Relaxed structures: HfZrTiN3

In HfZrTiN3, one Hf atom in 4 was replaced by Nb or W. All runs used one cell of 24 atoms, in which the atoms and the lattice relaxed.

Nb substituting for Hf in HfZrTiN3 (P3m1), 1 in 4, relaxed in PBE (VASP):
{"group": "P3m1", "cell": {"a": 6.32, "c": 7.696}, "sites": [["Hf", "3d", 0.0001, 0.5, 0.9912], ["N", "1a", 0, 0, 0.5148], ["N", "1b", "1/3", "2/3", 0.8266], ["N", "1c", "2/3", "1/3", 0.1597], ["N", "3d", 0.1696, 0.3392, 0.1605], ["N", "3d", 0.3368, 0.1684, 0.8249], ["N", "3d", 0.5004, 0.0008, 0.5146], ["Nb", "1a", 0, 0, 0.994], ["Ti", "1c", "2/3", "1/3", 0.6616], ["Ti", "3d", 0.1615, 0.323, 0.6695], ["Zr", "1b", "1/3", "2/3", 0.345], ["Zr", "3d", 0.3295, 0.1647, 0.3387]]}

W substituting for Hf in HfZrTiN3 (P3m1), 1 in 4, relaxed in PBE (VASP):
{"group": "P3m1", "cell": {"a": 6.306, "c": 7.692}, "sites": [["Hf", "3d", 0.5001, 0.0001, 0.9908], ["N", "1a", 0, 0, 0.5148], ["N", "1b", "1/3", "2/3", 0.8267], ["N", "1c", "2/3", "1/3", 0.1588], ["N", "3d", 0.1692, 0.3384, 0.1593], ["N", "3d", 0.3345, 0.1673, 0.826], ["N", "3d", 0.5003, 0.0006, 0.5151], ["Ti", "1c", "2/3", "1/3", 0.6566], ["Ti", "3d", 0.1608, 0.3217, 0.6713], ["W", "1a", 0, 0, 0.9953], ["Zr", "1b", "1/3", "2/3", 0.3472], ["Zr", "3d", 0.3296, 0.1648, 0.3377]]}

W substituting for Hf in HfZrTiN3 (P3m1), 1 in 4, relaxed in r2SCAN (VASP):
{"group": "P3m1", "cell": {"a": 6.29, "c": 7.668}, "sites": [["Hf", "3d", 0.5, 0, 0.9907], ["N", "1a", 0, 0, 0.5154], ["N", "1b", "1/3", "2/3", 0.8279], ["N", "1c", "2/3", "1/3", 0.1578], ["N", "3d", 0.1708, 0.3417, 0.159], ["N", "3d", 0.3367, 0.1684, 0.8263], ["N", "3d", 0.5005, 0.001, 0.5148], ["Ti", "1c", "2/3", "1/3", 0.656], ["Ti", "3d", 0.1602, 0.3204, 0.6717], ["W", "1a", 0, 0, 0.9965], ["Zr", "1b", "1/3", "2/3", 0.3483], ["Zr", "3d", 0.3281, 0.164, 0.3369]]}
